Orthorhombic Pb2SnTiSe6 from first principles

This crystal was modelled from Ba2ZrTiO6 (Pm; itself made from BaTiO3 by substitution) by replacing Zr by Sn, then replacing Ba by Pb, then replacing O by Se.

Method
The geometry is from PBE (420 eV cutoff) under symmetry constraints. Values from the machine-learned potential SevenNet-0 follow a separate relaxation.

Computing times, on virtual CPUs of a shared Intel Xeon (Granite Rapids) server
Method | k-points | One run
PBE | 6×6×3 | 2.9 min on 2 CPUs
r2SCAN+rVV10 | 6×6×3 | 2.9 min on 2 CPUs
HSEsol | 3×4×2 | 7.3 min on 2 CPUs
SevenNet-0 | n/a | under 1 s on 1 CPU
One run is the wall time to compute the 10-atom cell from scratch, at fixed geometry with those k-points, plus any analysis of its bands, orbitals and charges, which differs between methods.

The cell's proportions changed by 26% as it relaxed. A machine-learned potential finds that this structure, once disturbed, distorts and gains at least 54 meV per atom. The density of states is a broadened average over interpolated bands, and can be 20% or more from the value at the Fermi level itself.

Properties
Property | PBE | SevenNet-0
Formation energy (eV/atom) | −0.506 | −0.576
Volume per atom (Å³) | 30.60 | 30.08
Density of states at E_F (states/eV per atom) | 0.15 | n/a

It has no band gap in PBE, and the states at the Fermi level are mainly Se p.

Stability
At 0 K, SevenNet-0 finds a vibration that is very soft or unstable.

Structure
data_Pb2SnTiSe6
_symmetry_space_group_name_H-M 'Pmm2'
_symmetry_Int_Tables_number 25
_cell_length_a 4.656
_cell_length_b 10.452
_cell_length_c 6.288
_cell_angle_alpha 90
_cell_angle_beta 90
_cell_angle_gamma 90
loop_
_atom_site_label
_atom_site_fract_x
_atom_site_fract_y
_atom_site_fract_z
Se1 0.5 0 0.928
Se2 0.5 0.2381 0.4392
Se3 0 0 0.4047
Se4 0.5 0.5 0.9734
Se5 0 0.5 0.3537
Ti1 0.5 0 0.5634
Sn1 0.5 0.5 0.5754
Pb1 0 0.2384 0.1414